Computed properties of AuInS2 (R-3m)

AuInS2 was built from AuAlS2 (R-3m) by replacing Al by In.

Structure relaxed by r2SCAN in the program VASP. Relaxed separately: the hybrid HSE06 (VASP).

Computing times, on virtual CPUs of a shared Intel Xeon server
Method | k-points | One run
r2SCAN (VASP) | 9×9×9 | 2.5 min on 1 CPU
mBJ (VASP) | 9×9×9 | 2.1 min on 1 CPU
rMGGAC (VASP) | 9×9×9 | 17 min on 1 CPU
DD-r2SCANH (VASP) | 5×5×5 | 8 min on 4 CPUs
HSE06 (VASP) | 4×4×4 | 3.7 min on 8 CPUs
One run is the wall time to compute the 4-atom cell from scratch, at fixed geometry with those k-points, plus any analysis of its bands, orbitals and charges, which differs between methods. One run of DD-r2SCANH (VASP) leaves out the run for its permittivity. Semilocal runs correct the energies, forces and stresses of HSE06 (VASP) for a coarse k-mesh, and a single run's time leaves them out.

The formation energy's elemental references include the S8 molecule. A mobility here is the drift mobility that phonons alone allow, with no impurities, defects or alloy disorder; a Hall mobility can be 0.6 to 2 times that. It is from the Boltzmann equation at the r2SCAN geometry, with bands fitted to a separate HSE06 run and spin–orbit coupling added. The phonons and couplings are PBEsol's, as the program for them takes no meta-GGA. The phonons are adjusted to match the speeds of sound and zone-centre vibrations of r2SCAN (VASP), and PBEsol's permittivity is lowered by a rule tuned to measured ones. In tests with r2SCAN the mobility was 0.7 to 1.2 times the highest measured one for the purest crystals (Si, Ge, GaAs and InP). Across 33 crystals this ratio was typically 1.3, as it was with PBEsol, and between 0.8 and 5 in four cases out of five. A change of under about 10% can be numerical. The HSE06 k-mesh is coarse, which can put its gap about 0.05 eV off.

Property | r2SCAN | HSE06
Band gap (eV) | 1.25 | 1.87
Formation energy (eV/atom) | −0.540 | −0.481
Volume per atom (Å³) | 23.85 | 23.95
Electron mobility at 300 K (mean over directions), in cm²/(V s) | 291 | n/a

In r2SCAN the gap is indirect; the valence edge is mainly S p and Au d; the conduction edge is mainly In s and S s. All-electron PBEsol in the program FLEUR disagrees on the band gap, giving 0.67 eV. PBEsol in the program Quantum ESPRESSO disagrees on the band gap, giving 0.77 eV.

At 0 K, r2SCAN finds no imaginary vibration at the zone centre.

The crystal is trigonal (R-3m). Its primitive cell in POSCAR format:
AuInS2
1.0
-1.942 3.3637 0
1.942 3.3637 0
1.942 -1.1212 -7.3015
In S Au
1 2 1
Direct
0 0.5 0.5
0.7917 0.1041 0.6876
0.2083 0.8959 0.3124
0 0 0